Relaxed structures: NiMn

In NiMn, every Ni atom was replaced by Pt or Au. Each began in the structure of NiMn, and the atoms and the lattice relaxed within its symmetry.

NiMn (Pm-3m), spin-polarized, relaxed in WC (Quantum ESPRESSO):
{"group": "Pm-3m", "cell": {"a": 2.873}, "sites": [["Mn", "1b", 0.5, 0.5, 0.5], ["Ni", "1a", 0, 0, 0]]}

PtMn (Pm-3m), spin-polarized, not the ground state, unstable to distortion according to a learned potential, relaxed in WC (Quantum ESPRESSO):
{"group": "Pm-3m", "cell": {"a": 3.082}, "sites": [["Mn", "1b", 0.5, 0.5, 0.5], ["Pt", "1a", 0, 0, 0]]}

AuMn (Pm-3m), spin-polarized, not the ground state, relaxed in WC (Quantum ESPRESSO):
{"group": "Pm-3m", "cell": {"a": 3.166}, "sites": [["Au", "1a", 0, 0, 0], ["Mn", "1b", 0.5, 0.5, 0.5]]}

AuMn (Pm-3m), held on the lattice of NiMn, spin-polarized, relaxed in PBEsol (VASP):
{"group": "Pm-3m", "cell": {"a": 2.869}, "sites": [["Au", "1a", 0, 0, 0], ["Mn", "1b", 0.5, 0.5, 0.5]]}

AuMn (Pm-3m), held on the lattice of NiMn, spin-polarized, relaxed in WC (Quantum ESPRESSO):
{"group": "Pm-3m", "cell": {"a": 2.873}, "sites": [["Au", "1a", 0, 0, 0], ["Mn", "1b", 0.5, 0.5, 0.5]]}

AuMn (Pm-3m), held on the lattice of NiMn, spin-polarized, relaxed in r2SCAN (VASP):
{"group": "Pm-3m", "cell": {"a": 2.921}, "sites": [["Au", "1a", 0, 0, 0], ["Mn", "1b", 0.5, 0.5, 0.5]]}
